Li2MnFeV2O8 (C2/m)

This crystal was modelled from LiMnVO4 (Cmcm) by replacing 50% of the Mn by Fe in an ordered pattern. Relaxed with PBEsol (Quantum ESPRESSO) in place of PBEsol (our DFT code), this cell has proportions that differ by 2%, so its geometry is uncertain.

Method
Structure relaxed by PBEsol in our DFT code. Relaxed separately: the machine-learned potential MACE-MPA-0 and r2SCAN (our DFT code).

Computing times, on virtual CPUs of a shared Intel Xeon (Granite Rapids) server
Method | k-points | One run
PBEsol (our DFT code) | 7×7×6 | 2.6 min on 4 CPUs
r2SCAN (our DFT code) | 7×7×6 | 93 s on 6 CPUs
HSEsol (our DFT code) | 4×4×3 | 3.4 min on 8 CPUs
MACE-MPA-0 | n/a | under 1 s on 1 CPU
One run is the wall time to compute the 14-atom cell from scratch, at fixed geometry with those k-points, plus any analysis of its bands, orbitals and charges, which differs between methods.

The formation energy's elemental references include antiferromagnetic fcc Mn. Bulk Li2MnFeV2O8 was computed with parallel spins. At its relaxed geometry under PBEsol, the lower of two antiparallel starts ends within 15 meV per magnetic atom, so the true order is left open.

Structure
The crystal is monoclinic (C2/m). Its primitive cell in fractional coordinates:
a, b, c = 5.114, 5.114, 6.193 Å; α, β, γ = 90.17°, 89.83°, 112.24°
Li 0.165 0.835 0.2493
Li 0.835 0.165 0.7507
O 0.7775 0.739 0.753
O 0.2225 0.261 0.247
O 0.739 0.7775 0.247
O 0.261 0.2225 0.753
O 0.7315 0.2685 0.0272
O 0.2612 0.7388 0.5273
O 0.2685 0.7315 0.9728
O 0.7388 0.2612 0.4727
V 0.8535 0.1465 0.2469
V 0.1465 0.8535 0.7531
Fe 0.5 0.5 0
Mn 0.5 0.5 0.5

Properties
Band gap (eV): PBEsol gives 0.00, r2SCAN gives 0.61
Formation energy (eV/atom): PBEsol gives −2.060
Spin moment per atom (μB): PBEsol gives 0.64, r2SCAN gives 0.64
Volume per atom (Å³): PBEsol gives 10.71, MACE-MPA-0 gives 11.91, r2SCAN gives 10.96
Bulk modulus (GPa): MACE-MPA-0 gives 90

It has no band gap in PBEsol. In Quantum ESPRESSO, PBEsol gives a volume per atom of 10.21 Å³.

Stability
At 0 K, PBEsol finds no imaginary vibration at the zone centre.